Relaxed structures: Ta2NbGe6

The amount of Si in Ta2NbGe6 was varied, by putting it in place of one Ge atom (next to 5 Ge, 3 Nb and 2 Ta) in cells of 36 and 9 atoms. In each cell the atoms and the lattice relaxed.

Si substituting for Ge (next to 5 Ge, 3 Nb and 2 Ta) in Ta2NbGe6 (C222), 4.17% Si, relaxed in PBEsol (GPAW):
36
Lattice="-6.7376 -4.9323 0 -6.7392 4.9344 0 0.0008 -4.9333 -8.5455" pbc="T T T"
Ge -7.866 -6.151 -7.848
Ge -12.347 -3.715 -7.848
Ge -5.609 -3.714 -7.848
Ge -7.867 -1.215 -7.848
Ge -10.108 -4.934 -7.146
Ge -3.367 -4.93 -7.146
Ta -5.62 -6.166 -6.409
Ta -7.856 -3.698 -6.409
Ta -1.116 -3.699 -6.411
Ta -5.622 -1.234 -6.411
Ge -10.107 -2.465 -5.674
Ge -3.369 -2.466 -5.647
Ge -7.861 -6.185 -4.972
Ge -5.614 -3.679 -4.972
Ge -7.862 -1.245 -4.962
Ge -5.614 1.247 -4.962
Nb -3.373 -4.92 -4.264
Nb -3.365 -0.012 -4.264
Ge -7.862 -3.681 -3.574
Ge -5.588 -1.267 -3.564
Ge -12.353 -1.249 -3.574
Ge -7.889 1.269 -3.564
Ge -10.107 -2.465 -2.869
Si -3.369 -2.466 -2.885
Ta -5.601 -3.684 -2.141
Ta -7.85 -1.232 -2.137
Ta -1.137 -1.248 -2.141
Ta -5.626 1.234 -2.137
Ge -10.1 0.014 -1.413
Ge -3.377 -0.012 -1.413
Ge -7.864 -3.721 -0.704
Ge -12.351 -1.209 -0.704
Ge -5.613 -1.213 -0.695
Ge -7.864 1.215 -0.695
Nb -10.107 -2.465 -0.002
Nb -3.369 -2.466 -0.021

Si substituting for Ge (next to 5 Ge, 3 Nb and 2 Ta) in Ta2NbGe6 (C222), 16.7% Si, relaxed in PBEsol (GPAW):
9
Lattice="-0.003 4.9108 0 -0.0015 2.4554 4.2494 6.7241 -0.004 0" pbc="T T T"
Ge 1.147 1.197 0.708
Ge 5.574 3.709 0.708
Si 3.359 4.909 1.379
Ta 1.131 3.695 2.118
Ta 5.587 6.122 2.118
Ge 3.361 2.453 2.861
Ge 5.605 3.66 3.556
Ge 1.113 6.158 3.556
Nb 3.359 4.909 4.244
